Computed properties of Co3Zn (P4/mmm)

The starting structure is a calculated one from the Alexandria database (agm003163812).

Method
The geometry is from r2SCAN (our DFT code, 500 eV cutoff) under symmetry constraints. Values from the hybrid HSE06 (our DFT code), PBEsol (our DFT code) and the machine-learned potential MACE-MPA-0 follow a separate relaxation.

Computing times, on virtual CPUs of a shared AMD EPYC server
Method | k-points | One run
r2SCAN (our DFT code) | 15×15×5 | 53 s on 1 CPU
r2SCAN (GPAW) | 15×15×5 | not given
PBEsol (our DFT code) | 15×15×5 | 31 s on 1 CPU
r2SCAN+SOC (VASP) | 15×15×5 | not given
SCAN (VASP) | 15×15×5 | not given
SCAN+rVV10 (VASP) | 15×15×5 | not given
HSE06 (our DFT code) | 12×12×4 | 1.7 min on 6 CPUs
MACE-MPA-0 | n/a | under 1 s on 1 CPU
PBEsol+DMFT (w2dynamics) | 24×24×8 | not given
One run is the wall time to compute the 4-atom cell from scratch, at fixed geometry with those k-points, plus any analysis of its bands, orbitals and charges, which differs between methods. DMFT's k-points and times are for primitive cells, which can have fewer atoms, and one run covers its bands and all the iterations of its loop.

r2SCAN tends to overstate a metal's moments. HSE06 tends to make a metal's bands too wide and its moments too large, so a GGA is often nearer to measurement. The density of states is a broadened average over interpolated bands, and can be 20% or more from the value at the Fermi level itself. Bulk Co3Zn was computed with parallel spins. At its relaxed geometry under PBEsol, the lower of two antiparallel starts ends within 15 meV per magnetic atom, so the true order is left open.

Structure
The crystal is tetragonal (P4/mmm). Its primitive cell in extended XYZ format, in Å:
4
Lattice="2.5437 0 0 0 2.5437 0 0 0 7.0665" pbc="T T T"
Co 0 0 0
Co 1.272 1.272 1.676
Co 1.272 1.272 5.39
Zn 0 0 3.533

Properties
Property | r2SCAN | HSE06 | PBEsol | MACE-MPA-0
Formation energy (eV/atom) | −0.010 | −0.117 | 0.012 | 0.004
Spin moment per atom (μB) | 1.30 | 1.38 | 1.09 | n/a
Volume per atom (Å³) | 11.43 | 12.05 | 10.97 | 11.66
Bulk modulus (GPa) | n/a | n/a | 195 | 170
Density of states at E_F (states/eV per atom) | 0.53 | 0.36 | 1.15 | n/a
Shear modulus (GPa) | n/a | n/a | 85 | 84
Debye temperature from elasticity (K) | n/a | n/a | 457 | 457
Highest phonon at Γ (cm⁻¹) | 279 | 279 | 278 | 245

It has no band gap in r2SCAN, and the states at the Fermi level are mainly Co d. It has none in HSE06 either. Dynamical mean-field theory (PBEsol+DMFT in w2dynamics; U = 7.3 eV and J = 0.88 eV on Co d) describes the paramagnet at 600 K. Such results depend on U and J. The paramagnet is a Fermi liquid. It has a mass enhancement of 2.5 and unscreened d moments of up to 0.9 μB.

Stability
At 0 K, r2SCAN finds no imaginary vibration at the zone centre, though HSE06 finds it unstable against strain.